Computed properties of Sc8TeS3 (I4mm)

Sc8TeS3 was built from Sc2S (P4/nmm) by replacing 25% of the S by Te in an ordered pattern.

How was it computed?
Structure relaxed by PBEsol in the program VASP. Also run on that structure: v2-sregTM (VASP). Relaxed separately: the machine-learned potential PET-MAD-S 1.6 and r2SCAN (VASP).

Computing times, on virtual CPUs of a shared AMD EPYC server
Method | k-points | One run
PBEsol (VASP) | 6×6×6 | 3.5 min on 2 CPUs
v2-sregTM (VASP) | 6×6×6 | 3.5 min on 4 CPUs
r2SCAN (VASP) | 6×6×6 | 2.6 min on 8 CPUs
PET-MAD-S 1.6 | n/a | under 1 s on 1 CPU
One run is the wall time to compute the 12-atom cell from scratch, at fixed geometry with those k-points, plus any analysis of its bands, orbitals and charges, which differs between methods.

The formation energy's elemental references include the S8 molecule. v2-sregTM is a simplified and regularised form of Tao and Mo's meta-GGA. The density of states is a broadened average over interpolated bands, and can be 20% or more from the value at the Fermi level itself.

Where are the atoms?
data_Sc8TeS3
_symmetry_space_group_name_H-M 'I4mm'
_symmetry_Int_Tables_number 107
_cell_length_a 5.295
_cell_length_b 5.295
_cell_length_c 18.019
_cell_angle_alpha 90
_cell_angle_beta 90
_cell_angle_gamma 90
loop_
_atom_site_label
_atom_site_fract_x
_atom_site_fract_y
_atom_site_fract_z
Te1 0 0 0.9464
S1 0 0 0.4327
S2 0 0.5 0.0649
Sc1 0 0 0.7879
Sc2 0 0 0.2927
Sc3 0 0.5 0.2053
Sc4 0 0 0.1022
Sc5 0 0 0.577
Sc6 0 0.5 0.4104

What does the calculation predict?
Formation energy (eV/atom): PBEsol gives −1.075, PET-MAD-S 1.6 gives −1.194, r2SCAN gives −1.187
Volume per atom (Å³): PBEsol gives 21.05, PET-MAD-S 1.6 gives 22.01, r2SCAN gives 21.87
Bulk modulus (GPa): PET-MAD-S 1.6 gives 62
Density of states within 0.4 eV of E_F (states/eV per atom): PBEsol gives 0.88, v2-sregTM gives 0.80, r2SCAN gives 0.73

It has no band gap in PBEsol, and the states at the Fermi level are mainly Sc d.

What is known of its stability?
At 0 K, PET-MAD-S 1.6 finds no imaginary vibration in a supercell of 48 atoms.